Relaxed structures: NbW2MoS8

Biaxial strain was applied to NbW2MoS8 in the (010) plane. Positive strain is tensile. Indices refer to the conventional cell of the ordered crystal (Pmm2). The atoms and the rest of the lattice relaxed, so that the only stress is the imposed one.

NbW2MoS8 (Pmm2), -1% biaxial strain in the (010) plane, relaxed in PBE+D3(BJ) (VASP):
{"group": "Pmm2", "cell": {"a": 3.159, "b": 11.993, "c": 5.478}, "sites": [["Mo", "1b", 0, 0.5, 0.3322], ["Nb", "1a", 0, 0, 0.6709], ["S", "2g", 0, 0.131, 0.3294], ["S", "2g", 0, 0.3696, 0.6664], ["S", "2h", 0.5, 0.1338, 0.8376], ["S", "2h", 0.5, 0.3696, 0.1663], ["W", "1c", 0.5, 0, 0.1635], ["W", "1d", 0.5, 0.5, 0.834]]}

NbW2MoS8 (Pmm2), +1% biaxial strain in the (010) plane, relaxed in PBE+D3(BJ) (VASP):
{"group": "Pmm2", "cell": {"a": 3.223, "b": 11.933, "c": 5.589}, "sites": [["Mo", "1b", 0, 0.5, 0.3321], ["Nb", "1a", 0, 0, 0.6709], ["S", "2g", 0, 0.1296, 0.3287], ["S", "2g", 0, 0.3708, 0.6668], ["S", "2h", 0.5, 0.1324, 0.8382], ["S", "2h", 0.5, 0.3707, 0.166], ["W", "1c", 0.5, 0, 0.1634], ["W", "1d", 0.5, 0.5, 0.8342]]}

NbW2MoS8 (Pmm2), +2% biaxial strain in the (010) plane, relaxed in PBE+D3(BJ) (VASP):
{"group": "Pmm2", "cell": {"a": 3.255, "b": 11.904, "c": 5.644}, "sites": [["Mo", "1b", 0, 0.5, 0.332], ["Nb", "1a", 0, 0, 0.6709], ["S", "2g", 0, 0.129, 0.3284], ["S", "2g", 0, 0.3714, 0.6669], ["S", "2h", 0.5, 0.1316, 0.8386], ["S", "2h", 0.5, 0.3712, 0.1658], ["W", "1c", 0.5, 0, 0.1635], ["W", "1d", 0.5, 0.5, 0.8343]]}

NbW2MoS8 (Pmm2), +2% biaxial strain in the (010) plane, other dimensions held, relaxed in PBE+D3(BJ) (VASP):
{"group": "Pmm2", "cell": {"a": 3.255, "b": 11.961, "c": 5.644}, "sites": [["Mo", "1b", 0, 0.5, 0.3319], ["Nb", "1a", 0, 0, 0.6711], ["S", "2g", 0, 0.1284, 0.3285], ["S", "2g", 0, 0.3719, 0.6668], ["S", "2h", 0.5, 0.131, 0.8387], ["S", "2h", 0.5, 0.3718, 0.1657], ["W", "1c", 0.5, 0, 0.1636], ["W", "1d", 0.5, 0.5, 0.8342]]}
